Relaxed structures from a DFT study of Ga on W's site in WS2 (P63/mmc)

They can include metastable forms and reference structures, such as a clean host or a free molecule. Learned potentials proposed many of the starting structures, and made any amorphous part.

A periodic cell (GaS36W17, charge -1), relaxed in r2SCAN+rVV10:
54
Lattice="9.5115 0 0 4.7557 8.2372 0 0 0 12.4942" pbc="T T T"
S 4.744 0.912 1.543
S 7.964 6.421 1.513
S 11.076 6.402 1.529
S 1.631 0.864 1.581
S 7.872 0.879 1.585
S 3.182 3.673 1.561
S 6.36 3.663 1.565
S 9.495 3.719 1.585
S 4.763 6.44 1.571
W 3.217 1.848 3.117
W 6.264 1.827 3.118
Ga 9.525 1.846 3.128
W 4.771 4.592 3.117
W 11.129 4.621 3.118
W 7.907 4.667 3.117
W 6.427 7.256 3.116
W 9.509 7.316 3.117
W 12.616 7.253 3.117
S 1.631 0.862 4.654
S 4.743 0.911 4.693
S 7.869 0.876 4.655
S 3.183 3.673 4.673
S 6.36 3.663 4.669
S 9.495 3.722 4.654
S 4.765 6.439 4.662
S 7.962 6.422 4.721
S 11.077 6.401 4.706
S 3.169 1.83 7.808
S 6.34 1.829 7.807
S 9.51 1.83 7.807
S 4.755 4.576 7.808
S 7.926 4.575 7.809
S 11.095 4.574 7.807
S 6.339 7.322 7.809
S 9.512 7.324 7.811
S 12.681 7.322 7.808
W 1.588 0.919 9.37
W 4.759 0.921 9.37
W 7.929 0.919 9.369
W 3.173 3.664 9.369
W 6.344 3.664 9.369
W 9.515 3.663 9.369
W 4.759 6.41 9.369
W 7.929 6.41 9.369
W 11.101 6.409 9.369
S 3.168 1.83 10.931
S 6.341 1.829 10.931
S 9.51 1.829 10.932
S 4.755 4.575 10.93
S 7.925 4.574 10.929
S 11.096 4.574 10.93
S 6.34 7.322 10.93
S 9.513 7.322 10.929
S 12.681 7.322 10.931

A periodic cell (GaS36W17, charge -1, atomic moments summing to 1.7 μB), relaxed in r2SCAN+rVV10:
54
Lattice="9.5115 0 0 4.7557 8.2372 0 0 0 12.4942" pbc="T T T"
S 4.769 0.895 1.513
S 7.95 6.426 1.52
S 11.084 6.434 1.516
S 1.643 0.874 1.577
S 7.893 0.896 1.588
S 3.144 3.648 1.582
S 6.352 3.665 1.573
S 9.505 3.742 1.575
S 4.762 6.411 1.571
W 3.254 1.786 3.118
W 6.262 1.813 3.118
Ga 9.538 1.857 3.125
W 4.747 4.569 3.118
W 7.895 4.661 3.118
W 11.101 4.673 3.117
W 6.391 7.253 3.118
W 9.515 7.327 3.118
W 12.634 7.261 3.119
S 1.646 0.873 4.661
S 4.769 0.894 4.723
S 7.89 0.893 4.652
S 3.144 3.649 4.654
S 6.352 3.665 4.663
S 9.505 3.743 4.664
S 4.763 6.41 4.666
S 7.95 6.425 4.716
S 11.084 6.433 4.72
S 3.168 1.829 7.809
S 6.34 1.829 7.809
S 9.51 1.83 7.808
S 4.753 4.575 7.809
S 7.925 4.574 7.809
S 11.094 4.574 7.808
S 6.338 7.321 7.81
S 9.51 7.322 7.811
S 12.681 7.323 7.808
W 1.589 0.919 9.369
W 4.76 0.921 9.369
W 7.931 0.92 9.369
W 3.174 3.664 9.369
W 6.345 3.664 9.369
W 9.515 3.665 9.369
W 4.759 6.411 9.369
W 7.929 6.41 9.369
W 11.102 6.41 9.368
S 3.167 1.829 10.93
S 6.341 1.828 10.93
S 9.51 1.829 10.929
S 4.753 4.574 10.928
S 7.925 4.574 10.928
S 11.095 4.575 10.928
S 6.339 7.321 10.928
S 9.511 7.32 10.926
S 12.681 7.322 10.929

A periodic cell (GaS36W17, charge +1), relaxed in r2SCAN+rVV10:
54
Lattice="9.5115 0 0 4.7557 8.2372 0 0 0 12.4942" pbc="T T T"
S 4.77 0.898 1.533
S 7.952 6.427 1.48
S 11.087 6.436 1.53
S 1.658 0.845 1.569
S 7.92 0.911 1.595
S 3.128 3.635 1.584
S 6.351 3.658 1.569
S 9.487 3.767 1.566
S 4.758 6.413 1.565
W 3.241 1.768 3.125
W 6.282 1.823 3.116
Ga 9.574 1.871 3.13
W 4.741 4.567 3.119
W 7.866 4.703 3.123
W 11.078 4.674 3.11
W 6.416 7.207 3.115
W 9.501 7.321 3.119
W 12.649 7.271 3.122
S 7.915 0.906 4.649
S 1.659 0.843 4.674
S 4.772 0.898 4.707
S 3.123 3.642 4.652
S 6.349 3.66 4.671
S 9.487 3.771 4.672
S 4.757 6.413 4.671
S 11.085 6.433 4.704
S 7.953 6.425 4.757
S 3.169 1.828 7.809
S 6.338 1.828 7.81
S 9.51 1.829 7.809
S 4.751 4.573 7.81
S 7.924 4.573 7.811
S 11.095 4.574 7.808
S 6.339 7.321 7.813
S 9.511 7.325 7.813
S 12.681 7.321 7.809
W 1.589 0.918 9.368
W 4.757 0.921 9.369
W 7.932 0.92 9.368
W 3.172 3.663 9.368
W 6.343 3.663 9.368
W 9.514 3.665 9.367
W 4.756 6.41 9.368
W 7.93 6.411 9.368
W 11.101 6.408 9.367
S 3.167 1.829 10.928
S 6.34 1.83 10.927
S 9.51 1.83 10.927
S 4.75 4.573 10.925
S 7.925 4.574 10.923
S 11.094 4.576 10.926
S 6.338 7.322 10.925
S 9.514 7.32 10.923
S 12.678 7.321 10.925

A periodic cell (GaS36W17, atomic moments summing to 0.8 μB), relaxed in r2SCAN+rVV10:
54
Lattice="9.5115 0 0 4.7557 8.2372 0 0 0 12.4942" pbc="T T T"
S 4.757 0.901 1.53
S 7.96 6.426 1.498
S 11.078 6.421 1.525
S 1.652 0.855 1.572
S 7.88 0.886 1.583
S 3.156 3.656 1.576
S 6.359 3.661 1.567
S 9.494 3.751 1.574
S 4.762 6.428 1.567
W 3.237 1.804 3.117
W 6.267 1.818 3.117
Ga 9.538 1.856 3.127
W 4.759 4.581 3.117
W 7.887 4.682 3.118
W 11.106 4.653 3.117
W 6.413 7.234 3.116
W 9.507 7.321 3.118
W 12.63 7.26 3.118
S 1.653 0.853 4.664
S 4.758 0.9 4.705
S 7.877 0.883 4.657
S 3.157 3.656 4.658
S 6.358 3.66 4.668
S 9.494 3.755 4.666
S 4.763 6.428 4.667
S 7.959 6.427 4.737
S 11.078 6.42 4.709
S 3.168 1.829 7.811
S 6.34 1.829 7.81
S 9.51 1.829 7.81
S 4.753 4.575 7.812
S 7.924 4.574 7.811
S 11.095 4.574 7.81
S 6.339 7.321 7.812
S 9.511 7.323 7.813
S 12.68 7.321 7.81
W 1.589 0.919 9.37
W 4.76 0.921 9.37
W 7.931 0.92 9.369
W 3.174 3.664 9.369
W 6.345 3.664 9.369
W 9.516 3.664 9.368
W 4.759 6.411 9.369
W 7.93 6.411 9.369
W 11.102 6.41 9.369
S 3.168 1.829 10.929
S 6.34 1.828 10.928
S 9.51 1.829 10.928
S 4.753 4.574 10.927
S 7.925 4.574 10.926
S 11.095 4.574 10.928
S 6.339 7.321 10.928
S 9.512 7.321 10.926
S 12.68 7.321 10.928

A periodic cell (GaS36W17, charge -3), relaxed in r2SCAN+rVV10:
54
Lattice="9.5115 0 0 4.7557 8.2372 0 0 0 12.4942" pbc="T T T"
S 4.766 0.899 1.499
S 7.945 6.421 1.534
S 11.088 6.428 1.507
S 1.624 0.883 1.577
S 7.893 0.896 1.582
S 3.154 3.651 1.566
S 6.343 3.668 1.56
S 9.505 3.72 1.57
S 4.764 6.402 1.565
W 3.249 1.794 3.111
W 6.251 1.818 3.109
Ga 9.522 1.841 3.112
W 4.746 4.567 3.109
W 7.906 4.636 3.107
W 11.103 4.655 3.108
W 12.632 7.249 3.113
W 6.381 7.269 3.113
W 9.518 7.327 3.11
S 1.631 0.878 4.65
S 7.893 0.891 4.644
S 9.504 3.715 4.646
S 4.767 0.898 4.721
S 3.153 3.653 4.653
S 6.345 3.669 4.654
S 4.762 6.398 4.661
S 7.946 6.419 4.685
S 11.086 6.425 4.713
S 3.17 1.828 7.79
S 6.342 1.825 7.788
S 9.511 1.831 7.79
S 4.756 4.574 7.789
S 7.925 4.573 7.792
S 11.096 4.574 7.79
S 6.338 7.319 7.791
S 9.512 7.321 7.791
S 12.68 7.323 7.787
W 1.591 0.917 9.353
W 4.761 0.918 9.355
W 7.931 0.918 9.354
W 3.175 3.664 9.355
W 6.344 3.659 9.355
W 9.515 3.666 9.356
W 4.756 6.41 9.355
W 7.93 6.41 9.355
W 11.102 6.41 9.355
S 3.168 1.828 10.92
S 6.342 1.825 10.923
S 9.512 1.829 10.918
S 4.756 4.575 10.921
S 7.923 4.574 10.917
S 11.096 4.575 10.919
S 6.339 7.322 10.918
S 9.512 7.321 10.919
S 12.68 7.325 10.92

A periodic cell (GaS36W17, charge -2, atomic moments summing to 0.8 μB), relaxed in r2SCAN+rVV10:
54
Lattice="9.5115 0 0 4.7557 8.2372 0 0 0 12.4942" pbc="T T T"
S 4.755 0.908 1.527
S 7.958 6.422 1.528
S 11.082 6.413 1.525
S 1.63 0.873 1.579
S 7.883 0.889 1.588
S 3.171 3.665 1.568
S 6.352 3.669 1.569
S 9.499 3.722 1.579
S 4.765 6.423 1.574
W 3.23 1.825 3.117
W 6.261 1.824 3.118
Ga 9.534 1.854 3.125
W 4.758 4.581 3.117
W 11.118 4.633 3.118
W 7.908 4.652 3.117
W 6.406 7.267 3.118
W 9.512 7.321 3.118
W 12.625 7.256 3.118
S 1.633 0.87 4.658
S 4.755 0.907 4.708
S 7.881 0.886 4.652
S 3.171 3.666 4.668
S 6.353 3.669 4.665
S 9.499 3.723 4.66
S 4.765 6.422 4.663
S 7.957 6.423 4.706
S 11.082 6.412 4.71
S 3.168 1.829 7.807
S 6.341 1.828 7.806
S 9.51 1.83 7.807
S 4.754 4.575 7.808
S 7.925 4.574 7.808
S 11.094 4.574 7.807
S 6.338 7.321 7.808
S 9.511 7.323 7.809
S 12.68 7.323 7.806
W 1.589 0.919 9.369
W 4.76 0.921 9.37
W 7.93 0.919 9.369
W 3.174 3.664 9.369
W 6.345 3.663 9.369
W 9.515 3.665 9.37
W 4.759 6.411 9.369
W 7.929 6.41 9.369
W 11.102 6.41 9.369
S 3.167 1.829 10.932
S 6.341 1.827 10.932
S 9.51 1.829 10.931
S 4.754 4.575 10.931
S 7.924 4.574 10.93
S 11.095 4.575 10.931
S 6.339 7.322 10.931
S 9.511 7.321 10.93
S 12.68 7.323 10.932

A periodic cell (GaS36W17, charge +1), relaxed in r2SCAN+rVV10:
54
Lattice="9.5115 0 0 4.7557 8.2372 0 0 0 12.4942" pbc="T T T"
S 1.714 0.826 1.545
S 4.854 0.883 1.516
S 3.181 3.623 1.537
S 4.799 6.405 1.548
S 8.007 6.399 1.456
S 11.154 6.437 1.517
S 6.4 3.631 1.553
S 9.54 3.73 1.569
S 8.06 0.941 1.681
W 3.28 1.744 3.062
W 6.337 1.814 3.129
W 4.788 4.549 3.092
W 11.118 4.647 3.063
W 7.908 4.677 3.106
W 6.469 7.188 3.083
W 9.552 7.301 3.095
W 12.703 7.255 3.132
Ga 9.569 1.838 3.358
S 3.162 3.614 4.603
S 1.723 0.803 4.663
S 7.891 0.846 4.736
S 4.793 0.883 4.678
S 6.38 3.652 4.664
S 9.525 3.783 4.685
S 4.811 6.385 4.656
S 8.001 6.409 4.73
S 11.123 6.393 4.681
S 3.17 1.817 7.814
S 6.336 1.818 7.815
S 9.51 1.817 7.81
S 4.75 4.562 7.816
S 7.922 4.563 7.815
S 11.097 4.562 7.812
S 6.338 7.306 7.818
S 9.51 7.312 7.817
S 12.682 7.307 7.814
W 1.588 0.906 9.372
W 4.757 0.909 9.375
W 7.931 0.908 9.37
W 3.171 3.651 9.375
W 6.342 3.652 9.375
W 9.514 3.652 9.369
W 4.756 6.398 9.375
W 7.93 6.399 9.374
W 11.101 6.396 9.372
S 3.166 1.815 10.934
S 6.34 1.817 10.931
S 9.51 1.818 10.928
S 4.749 4.561 10.932
S 7.926 4.561 10.927
S 11.091 4.564 10.931
S 6.338 7.311 10.931
S 9.514 7.309 10.927
S 12.677 7.311 10.931

A periodic cell (GaS36W17, charge +1), relaxed in r2SCAN+rVV10:
54
Lattice="9.5115 0 0 4.7557 8.2372 0 0 0 12.4942" pbc="T T T"
S 7.757 0.811 1.399
S 1.705 0.79 1.548
S 7.955 6.419 1.525
S 4.72 0.901 1.576
S 6.332 3.676 1.585
S 9.466 3.816 1.571
S 4.763 6.377 1.573
S 11.063 6.382 1.577
S 3.1 3.62 1.67
Ga 9.458 1.78 2.626
W 6.293 1.832 3.087
W 6.409 7.198 3.15
W 12.667 7.273 3.084
W 3.216 1.757 3.214
W 4.737 4.562 3.159
W 7.863 4.7 3.17
W 11.055 4.653 3.218
W 9.503 7.32 3.156
S 8.104 1.017 4.45
S 1.651 0.848 4.684
S 4.828 0.906 4.723
S 3.139 3.642 4.732
S 6.354 3.637 4.696
S 9.488 3.78 4.71
S 4.743 6.425 4.69
S 11.126 6.482 4.722
S 7.949 6.432 4.796
S 3.169 1.825 7.792
S 6.344 1.826 7.792
S 9.513 1.83 7.798
S 4.753 4.573 7.789
S 7.93 4.574 7.793
S 11.094 4.575 7.79
S 6.342 7.327 7.794
S 9.514 7.326 7.795
S 12.683 7.325 7.791
W 3.174 3.664 9.347
W 6.345 3.664 9.346
W 4.761 6.41 9.346
W 7.932 6.412 9.348
W 11.103 6.409 9.348
W 1.591 0.919 9.355
W 4.76 0.921 9.351
W 7.933 0.92 9.355
W 9.517 3.666 9.353
S 3.172 1.833 10.911
S 6.339 1.835 10.908
S 9.513 1.832 10.916
S 4.753 4.574 10.906
S 7.923 4.577 10.906
S 11.1 4.577 10.909
S 6.34 7.318 10.908
S 9.515 7.321 10.908
S 12.683 7.316 10.906

A periodic cell (GaS76W37, atomic moments summing to 0.9 μB), relaxed in r2SCAN+rVV10:
114
Lattice="-11.0967 -8.2372 0 -12.6819 5.4914 0 -6.341 0 -12.4942" pbc="T T T"
S -15.792 -7.359 -10.92
S -23.761 -4.581 -10.936
S -20.596 -4.582 -10.925
S -14.284 -4.587 -10.919
S -17.436 -4.506 -10.915
S -25.323 -1.851 -10.947
S -9.552 -1.86 -10.949
S -22.183 -1.831 -10.937
S -19.025 -1.786 -10.943
S -15.849 -1.784 -10.95
S -12.696 -1.84 -10.938
S -23.789 0.907 -10.937
S -20.615 0.925 -10.938
S -17.443 0.936 -10.936
S -14.266 0.917 -10.938
S -11.132 0.897 -10.945
S -7.982 0.876 -10.913
S -15.818 3.639 -10.948
S -19.027 3.679 -10.922
Ga -17.425 -6.399 -9.366
W -14.186 -6.437 -9.374
W -25.345 -3.673 -9.374
W -22.181 -3.66 -9.373
W -12.691 -3.668 -9.374
W -19.044 -3.585 -9.373
W -15.844 -3.571 -9.374
W -7.998 -0.968 -9.374
W -23.765 -0.921 -9.374
W -20.61 -0.898 -9.374
W -17.434 -0.89 -9.374
W -14.268 -0.905 -9.374
W -11.116 -0.928 -9.374
W -22.209 1.82 -9.374
W -19.031 1.843 -9.374
W -15.844 1.829 -9.374
W -12.686 1.826 -9.374
W -9.582 1.811 -9.373
W -17.376 4.518 -9.374
S -15.791 -7.36 -7.826
S -20.597 -4.582 -7.821
S -14.283 -4.587 -7.828
S -11.107 -4.585 -7.811
S -17.435 -4.504 -7.829
S -25.322 -1.85 -7.801
S -9.552 -1.861 -7.798
S -22.182 -1.83 -7.81
S -19.025 -1.785 -7.805
S -15.849 -1.783 -7.797
S -12.695 -1.84 -7.81
S -20.614 0.925 -7.81
S -17.443 0.936 -7.811
S -14.266 0.918 -7.809
S -11.132 0.897 -7.802
S -7.984 0.875 -7.83
S -15.818 3.639 -7.8
S -19.026 3.679 -7.826
S -12.664 3.656 -7.811
S -17.437 -6.406 -4.689
S -14.265 -6.406 -4.686
S -11.096 -6.406 -4.684
S -22.192 -3.66 -4.685
S -19.022 -3.66 -4.687
S -15.851 -3.661 -4.686
S -12.681 -3.661 -4.685
S -9.512 -3.661 -4.685
S -20.608 -0.915 -4.686
S -17.437 -0.915 -4.686
S -14.266 -0.915 -4.685
S -11.096 -0.915 -4.685
S -7.926 -0.915 -4.688
S -4.755 -0.915 -4.687
S -19.023 1.832 -4.687
S -15.852 1.831 -4.686
S -12.681 1.832 -4.685
S -9.511 1.831 -4.687
S -14.267 4.577 -4.685
W -12.681 -7.321 -3.123
W -20.608 -4.575 -3.125
W -17.436 -4.576 -3.126
W -14.266 -4.576 -3.124
W -11.096 -4.576 -3.123
W -7.926 -4.576 -3.126
W -22.193 -1.83 -3.124
W -19.023 -1.83 -3.126
W -15.852 -1.831 -3.125
W -12.681 -1.83 -3.124
W -9.51 -1.83 -3.125
W -6.34 -1.829 -3.125
W -17.437 0.916 -3.126
W -14.267 0.916 -3.125
W -11.096 0.916 -3.124
W -7.925 0.916 -3.127
W -4.754 0.916 -3.127
W -15.852 3.662 -3.125
W -12.681 3.662 -3.125
S -14.267 -6.407 -1.563
S -11.096 -6.406 -1.561
S -22.192 -3.66 -1.563
S -19.022 -3.66 -1.565
S -15.851 -3.661 -1.564
S -12.681 -3.66 -1.562
S -9.51 -3.66 -1.563
S -6.341 -3.66 -1.565
S -20.607 -0.914 -1.563
S -17.437 -0.914 -1.565
S -14.267 -0.915 -1.564
S -11.096 -0.914 -1.564
S -7.925 -0.914 -1.565
S -4.755 -0.914 -1.565
S -15.852 1.831 -1.565
S -12.682 1.833 -1.564
S -9.51 1.831 -1.565
S -6.34 1.831 -1.566
S -14.267 4.577 -1.563

A periodic cell (GaS76W37, charge -1), relaxed in r2SCAN+rVV10:
114
Lattice="-11.0967 -8.2372 0 -12.6819 5.4914 0 -6.341 0 -12.4942" pbc="T T T"
S -15.792 -7.354 -10.912
S -23.753 -4.579 -10.936
S -20.585 -4.581 -10.925
S -14.279 -4.584 -10.927
S -17.435 -4.493 -10.914
S -9.546 -1.852 -10.942
S -25.322 -1.845 -10.944
S -22.177 -1.828 -10.936
S -19.022 -1.779 -10.944
S -15.848 -1.786 -10.945
S -12.695 -1.841 -10.936
S -23.784 0.909 -10.936
S -20.609 0.932 -10.936
S -17.436 0.942 -10.936
S -14.263 0.919 -10.938
S -11.127 0.9 -10.943
S -7.984 0.88 -10.911
S -15.814 3.645 -10.946
S -19.021 3.683 -10.925
Ga -17.421 -6.386 -9.367
W -14.192 -6.421 -9.374
W -25.338 -3.67 -9.374
W -22.172 -3.66 -9.374
W -12.693 -3.671 -9.374
W -19.038 -3.578 -9.373
W -15.828 -3.585 -9.373
W -7.977 -0.965 -9.373
W -23.762 -0.921 -9.374
W -20.603 -0.893 -9.374
W -17.435 -0.883 -9.373
W -14.268 -0.904 -9.373
W -11.118 -0.925 -9.373
W -22.207 1.826 -9.374
W -15.838 1.837 -9.373
W -12.684 1.827 -9.373
W -9.576 1.814 -9.373
W -19.023 1.852 -9.374
W -17.382 4.524 -9.374
S -15.79 -7.355 -7.834
S -20.585 -4.581 -7.822
S -14.278 -4.584 -7.82
S -11.102 -4.583 -7.812
S -17.435 -4.491 -7.83
S -9.546 -1.853 -7.805
S -25.322 -1.845 -7.804
S -22.177 -1.828 -7.811
S -19.023 -1.779 -7.803
S -15.848 -1.786 -7.802
S -12.695 -1.841 -7.811
S -20.609 0.932 -7.812
S -17.436 0.942 -7.811
S -14.263 0.919 -7.809
S -11.128 0.9 -7.803
S -7.986 0.879 -7.833
S -15.814 3.646 -7.801
S -19.021 3.682 -7.822
S -12.656 3.658 -7.811
S -17.437 -6.406 -4.69
S -14.265 -6.406 -4.688
S -11.096 -6.406 -4.683
S -22.192 -3.66 -4.686
S -19.023 -3.66 -4.688
S -15.851 -3.661 -4.688
S -12.681 -3.662 -4.685
S -9.511 -3.662 -4.685
S -20.609 -0.915 -4.685
S -17.438 -0.916 -4.687
S -14.266 -0.915 -4.686
S -11.095 -0.915 -4.686
S -7.926 -0.915 -4.689
S -4.755 -0.914 -4.688
S -19.023 1.831 -4.686
S -15.852 1.831 -4.686
S -12.681 1.832 -4.686
S -9.511 1.831 -4.689
S -14.267 4.578 -4.686
W -12.682 -7.321 -3.123
W -20.607 -4.576 -3.125
W -17.437 -4.576 -3.127
W -14.266 -4.576 -3.125
W -11.096 -4.576 -3.122
W -7.926 -4.576 -3.124
W -22.193 -1.83 -3.122
W -19.023 -1.83 -3.125
W -15.852 -1.831 -3.126
W -12.681 -1.831 -3.125
W -9.51 -1.83 -3.125
W -6.34 -1.829 -3.126
W -17.437 0.916 -3.125
W -14.266 0.916 -3.125
W -11.095 0.916 -3.125
W -7.926 0.916 -3.128
W -4.755 0.916 -3.127
W -15.852 3.662 -3.125
W -12.681 3.662 -3.124
S -14.268 -6.407 -1.562
S -11.097 -6.406 -1.559
S -22.192 -3.661 -1.562
S -19.022 -3.661 -1.564
S -15.852 -3.662 -1.564
S -12.682 -3.66 -1.561
S -9.511 -3.66 -1.561
S -6.34 -3.66 -1.564
S -20.607 -0.915 -1.561
S -17.437 -0.915 -1.564
S -14.267 -0.915 -1.564
S -11.096 -0.915 -1.563
S -7.925 -0.914 -1.565
S -4.755 -0.913 -1.564
S -15.852 1.831 -1.564
S -12.681 1.832 -1.563
S -9.51 1.831 -1.565
S -6.34 1.831 -1.566
S -14.267 4.577 -1.561

A periodic cell (GaS76W37, charge +1), relaxed in r2SCAN+rVV10:
114
Lattice="-11.0967 -8.2372 0 -12.6819 5.4914 0 -6.341 0 -12.4942" pbc="T T T"
S -25.305 -1.859 -10.951
S -15.848 -1.763 -10.957
S -15.771 -7.35 -10.92
S -23.761 -4.585 -10.938
S -20.591 -4.576 -10.929
S -14.309 -4.601 -10.904
S -17.418 -4.485 -10.921
S -9.543 -1.856 -10.936
S -22.179 -1.832 -10.932
S -19.023 -1.79 -10.944
S -12.695 -1.847 -10.939
S -23.793 0.91 -10.938
S -20.617 0.922 -10.941
S -17.446 0.937 -10.935
S -14.264 0.92 -10.934
S -11.124 0.9 -10.941
S -7.96 0.891 -10.909
S -15.823 3.643 -10.945
S -19.019 3.673 -10.927
W -14.165 -6.478 -9.371
Ga -17.409 -6.39 -9.364
W -25.341 -3.672 -9.372
W -22.18 -3.671 -9.372
W -12.698 -3.671 -9.372
W -19.058 -3.589 -9.372
W -15.865 -3.533 -9.371
W -23.763 -0.916 -9.372
W -20.603 -0.898 -9.372
W -17.433 -0.888 -9.372
W -14.262 -0.91 -9.372
W -11.119 -0.927 -9.372
W -7.972 -0.949 -9.372
W -22.205 1.814 -9.372
W -19.038 1.844 -9.372
W -15.848 1.834 -9.372
W -12.683 1.831 -9.372
W -9.56 1.808 -9.372
W -17.396 4.507 -9.371
S -15.77 -7.352 -7.82
S -20.592 -4.577 -7.816
S -14.308 -4.601 -7.839
S -11.11 -4.581 -7.807
S -17.419 -4.484 -7.821
S -25.304 -1.859 -7.791
S -9.543 -1.856 -7.808
S -22.178 -1.832 -7.812
S -19.024 -1.79 -7.8
S -15.848 -1.763 -7.786
S -12.694 -1.847 -7.805
S -20.617 0.923 -7.804
S -17.447 0.938 -7.809
S -14.263 0.92 -7.809
S -11.123 0.9 -7.803
S -7.963 0.889 -7.831
S -15.822 3.642 -7.798
S -19.02 3.672 -7.817
S -12.663 3.652 -7.806
S -17.436 -6.406 -4.686
S -14.265 -6.407 -4.684
S -11.096 -6.406 -4.682
S -22.192 -3.66 -4.684
S -19.022 -3.66 -4.686
S -15.851 -3.66 -4.685
S -12.682 -3.662 -4.684
S -9.511 -3.661 -4.684
S -20.608 -0.915 -4.684
S -17.437 -0.915 -4.684
S -14.266 -0.914 -4.684
S -11.095 -0.914 -4.685
S -7.926 -0.915 -4.685
S -4.755 -0.915 -4.684
S -19.023 1.832 -4.683
S -15.852 1.831 -4.683
S -12.681 1.832 -4.684
S -9.511 1.831 -4.686
S -14.267 4.578 -4.683
W -12.681 -7.321 -3.122
W -20.607 -4.576 -3.125
W -17.436 -4.575 -3.125
W -14.266 -4.576 -3.124
W -11.096 -4.575 -3.123
W -7.926 -4.576 -3.124
W -22.192 -1.83 -3.123
W -19.022 -1.83 -3.125
W -15.851 -1.83 -3.124
W -12.681 -1.83 -3.126
W -9.511 -1.83 -3.125
W -6.34 -1.829 -3.123
W -17.437 0.916 -3.124
W -14.266 0.916 -3.124
W -11.095 0.916 -3.124
W -7.925 0.916 -3.125
W -4.754 0.916 -3.125
W -15.851 3.662 -3.123
W -12.681 3.662 -3.124
S -14.267 -6.407 -1.562
S -11.095 -6.405 -1.562
S -22.192 -3.66 -1.564
S -19.022 -3.66 -1.565
S -15.851 -3.661 -1.565
S -12.681 -3.66 -1.564
S -9.511 -3.659 -1.563
S -6.342 -3.661 -1.563
S -20.606 -0.915 -1.563
S -17.437 -0.915 -1.564
S -14.266 -0.915 -1.565
S -11.096 -0.915 -1.565
S -7.926 -0.914 -1.565
S -4.754 -0.914 -1.563
S -15.852 1.831 -1.564
S -12.681 1.832 -1.564
S -9.51 1.831 -1.565
S -6.34 1.831 -1.566
S -14.266 4.577 -1.562

A periodic cell (GaS76W37, atomic moments summing to 0.8 μB), relaxed in r2SCAN+rVV10:
114
Lattice="-11.0967 -8.2372 0 -12.6819 5.4914 0 -6.341 0 -12.4942" pbc="T T T"
S -15.792 -7.359 -10.92
S -23.761 -4.581 -10.936
S -20.596 -4.582 -10.925
S -14.284 -4.587 -10.919
S -17.436 -4.506 -10.915
S -25.323 -1.851 -10.947
S -9.552 -1.86 -10.949
S -22.183 -1.831 -10.937
S -19.025 -1.786 -10.943
S -15.849 -1.784 -10.95
S -12.696 -1.84 -10.938
S -23.789 0.907 -10.937
S -20.615 0.925 -10.938
S -17.443 0.936 -10.936
S -14.266 0.917 -10.938
S -11.132 0.897 -10.945
S -7.982 0.876 -10.913
S -15.818 3.639 -10.948
S -19.027 3.679 -10.922
Ga -17.425 -6.399 -9.366
W -14.186 -6.437 -9.374
W -25.345 -3.673 -9.374
W -22.181 -3.66 -9.373
W -12.691 -3.668 -9.374
W -19.044 -3.585 -9.373
W -15.844 -3.571 -9.374
W -7.998 -0.968 -9.374
W -23.765 -0.921 -9.374
W -20.61 -0.898 -9.374
W -17.434 -0.89 -9.374
W -14.268 -0.905 -9.374
W -11.116 -0.928 -9.374
W -22.209 1.82 -9.374
W -19.031 1.843 -9.374
W -15.844 1.829 -9.374
W -12.686 1.826 -9.374
W -9.582 1.811 -9.373
W -17.376 4.518 -9.374
S -15.791 -7.36 -7.826
S -20.597 -4.582 -7.821
S -14.283 -4.587 -7.828
S -11.107 -4.585 -7.811
S -17.435 -4.504 -7.829
S -25.322 -1.85 -7.801
S -9.552 -1.861 -7.798
S -22.182 -1.83 -7.81
S -19.025 -1.785 -7.805
S -15.849 -1.783 -7.797
S -12.695 -1.84 -7.81
S -20.614 0.925 -7.81
S -17.443 0.936 -7.811
S -14.266 0.918 -7.809
S -11.132 0.897 -7.802
S -7.984 0.875 -7.83
S -15.818 3.639 -7.8
S -19.026 3.679 -7.826
S -12.664 3.656 -7.811
S -17.437 -6.406 -4.689
S -14.265 -6.406 -4.686
S -11.096 -6.406 -4.684
S -22.192 -3.66 -4.685
S -19.022 -3.66 -4.687
S -15.851 -3.661 -4.686
S -12.681 -3.661 -4.685
S -9.512 -3.661 -4.685
S -20.608 -0.915 -4.686
S -17.437 -0.915 -4.686
S -14.266 -0.915 -4.685
S -11.096 -0.915 -4.685
S -7.926 -0.915 -4.688
S -4.755 -0.915 -4.687
S -19.023 1.832 -4.687
S -15.852 1.831 -4.686
S -12.681 1.832 -4.685
S -9.511 1.831 -4.687
S -14.267 4.577 -4.685
W -12.681 -7.321 -3.123
W -20.608 -4.575 -3.125
W -17.436 -4.576 -3.126
W -14.266 -4.576 -3.124
W -11.096 -4.576 -3.123
W -7.926 -4.576 -3.126
W -22.193 -1.83 -3.124
W -19.023 -1.83 -3.126
W -15.852 -1.831 -3.125
W -12.681 -1.83 -3.124
W -9.51 -1.83 -3.125
W -6.34 -1.829 -3.125
W -17.437 0.916 -3.126
W -14.267 0.916 -3.125
W -11.096 0.916 -3.124
W -7.925 0.916 -3.127
W -4.754 0.916 -3.127
W -15.852 3.662 -3.125
W -12.681 3.662 -3.125
S -14.267 -6.407 -1.563
S -11.096 -6.406 -1.561
S -22.192 -3.66 -1.563
S -19.022 -3.66 -1.565
S -15.851 -3.661 -1.564
S -12.681 -3.66 -1.562
S -9.51 -3.66 -1.563
S -6.341 -3.66 -1.565
S -20.607 -0.914 -1.563
S -17.437 -0.914 -1.565
S -14.267 -0.915 -1.564
S -11.096 -0.914 -1.564
S -7.925 -0.914 -1.565
S -4.755 -0.914 -1.565
S -15.852 1.831 -1.565
S -12.682 1.833 -1.564
S -9.51 1.831 -1.565
S -6.34 1.831 -1.566
S -14.267 4.577 -1.563
